V3InN (Cmcm)

V3InN was modelled from V3GaN (Cmcm) by replacing Ga by In.

How was it computed?
Structure relaxed by r2SCAN in our DFT code. Relaxed separately: the hybrid HSE06 (our DFT code), PBEsol (Quantum ESPRESSO) and the machine-learned potential MACE-MPA-0.

Computing times, on virtual CPUs of a shared AMD EPYC server
Method | k-points | One run
r2SCAN (our DFT code) | 11×11×4 | 2.4 min on 1 CPU
r2SCAN (VASP) | 11×11×4 | not given
PBEsol (Quantum ESPRESSO) | 11×11×4 | not given
r2SCAN+rVV10 (our DFT code) | 11×11×4 | 1.8 min on 1 CPU
HSE06 (our DFT code) | 10×10×4 | 2.4 min on 8 CPUs
MACE-MPA-0 | n/a | under 1 s on 1 CPU
PBEsol+DMFT (w2dynamics) | 12×12×4 | not given
One run is the wall time to compute the 10-atom cell from scratch, at fixed geometry with those k-points, plus any analysis of its bands, orbitals and charges, which differs between methods. DMFT's k-points and times are for primitive cells, which can have fewer atoms, and one run covers its bands and all the iterations of its loop.

HSE06 tends to make a metal's bands too wide and its moments too large, so a GGA is often nearer to measurement. The density of states is a broadened average over interpolated bands, and can be 20% or more from the value at the Fermi level itself.

Where are the atoms?
The crystal is orthorhombic (Cmcm). Its primitive cell in fractional coordinates:
a, b, c = 5.813, 5.813, 7.87 Å; α, β, γ = 90°, 90°, 149.53°
N 0 0 0
N 0 0 0.5
V 0.9761 0.0239 0.25
V 0.0239 0.9761 0.75
V 0.6057 0.3943 0.0501
V 0.3943 0.6057 0.9499
V 0.3943 0.6057 0.5501
V 0.6057 0.3943 0.4499
In 0.2614 0.7386 0.25
In 0.7386 0.2614 0.75

What does the calculation predict?
Formation energy (eV/atom): r2SCAN gives −0.547, HSE06 gives −0.541, PBEsol gives −0.573, MACE-MPA-0 gives −0.494
Volume per atom (Å³): r2SCAN gives 13.48, HSE06 gives 13.42, PBEsol gives 13.12, MACE-MPA-0 gives 13.40
Bulk modulus (GPa): MACE-MPA-0 gives 157
Density of states at E_F (states/eV per atom): r2SCAN gives 0.77, HSE06 gives 0.41, PBEsol gives 0.89

It has no band gap in r2SCAN, and the states at the Fermi level are mainly V d. It has none in HSE06 either. Dynamical mean-field theory (PBEsol+DMFT in w2dynamics; U = 5.8 eV and J = 0.64 eV on V d; a static U of 6 eV on N p) describes the paramagnet at 600 K. Such results depend on U and J, and some true Mott insulators stay metals. The paramagnet is a Fermi liquid. It has a mass enhancement of 1.4 and no large unscreened d moment.

What is known of its stability?
At 0 K, MACE-MPA-0 finds no imaginary vibration in a supercell of 80 atoms.